Monoclinic Ga8Te5S3 from first principles

Ga8Te5S3 was built from Ga8Te5Se3 (Pm; itself made from GaTe by substitution) by rearranging the Se and Te atoms into a pattern of space group Pm, then replacing Se by S.

Method
The geometry is from r2SCAN+D3(BJ) (VASP, 450 eV cutoff) under symmetry constraints. Single-point runs followed with G0W0@r2SCAN (VASP).

Computing times, on virtual CPUs of a shared AMD EPYC server
Method | k-points | One run
r2SCAN+D3(BJ) (VASP) | 4×7×2 | not given
r2SCAN+D3(BJ) (GPAW) | 4×7×2 | 4.3 min on 8 CPUs
HSE06+D3(BJ) (VASP) | 2×4×1 | not given
G0W0@r2SCAN (VASP) | 2×4×1 | not given
evGW@r2SCAN (VASP) | 2×3×1 | not given
One run is the wall time to compute the 16-atom cell from scratch, at fixed geometry with those k-points, plus any analysis of its bands, orbitals and charges, which differs between methods.

The G0W0@r2SCAN gap is rough, as its basis and k-mesh aren't fully converged. Spin-orbit coupling is left out of the properties listed below, though the crystal holds Te. The formation energy's elemental references include the S8 molecule.

Structure
The crystal is monoclinic (Pm). Its primitive cell in POSCAR format:
Ga8Te5S3
1.0
6.6889 0.0049 -0.1946
-0.0029 3.9042 0
-0.456 -0.0003 16.6516
Ga S Te
8 3 5
Direct
0.8914 0 0.8274
0.6442 0.5 0.3168
0.6283 0.5 0.171
0.8525 0 0.6812
0.3753 0.5 0.8263
0.1359 0 0.3162
0.1035 0 0.1707
0.3761 0.5 0.6805
0.6889 0.5 0.6238
0.7745 0 0.1139
0.2235 0 0.881
0.2705 0.5 0.091
0.1874 0 0.6012
0.7302 0.5 0.9087
0.8155 0 0.3993
0.3176 0.5 0.3949

Properties
Property | Method and value
Band gap (eV) | r2SCAN+D3(BJ) gives 0.89, G0W0@r2SCAN gives 1.46
Formation energy (eV/atom) | r2SCAN+D3(BJ) gives −0.525
Volume per atom (Å³) | r2SCAN+D3(BJ) gives 27.16
Harmonic-mean electron mass (m_e) | r2SCAN+D3(BJ) gives 0.283

In r2SCAN+D3(BJ) the gap is direct; the valence edge is mainly Te p and S p. evGW@r2SCAN tends to overestimate gaps. The self-consistent evGW@r2SCAN in the program VASP gives a band gap of 1.55 eV. Rev-vdW-DF2 in the program VASP disagrees on the harmonic-mean electron mass, giving 0.133 m_e. Local-orbital LDA in the program SIESTA disagrees on the band gap, giving 0.50 eV.

Stability
At 0 K, the machine-learned potential PET-OMAD-S+D3(BJ) finds almost no stiffness against one strain.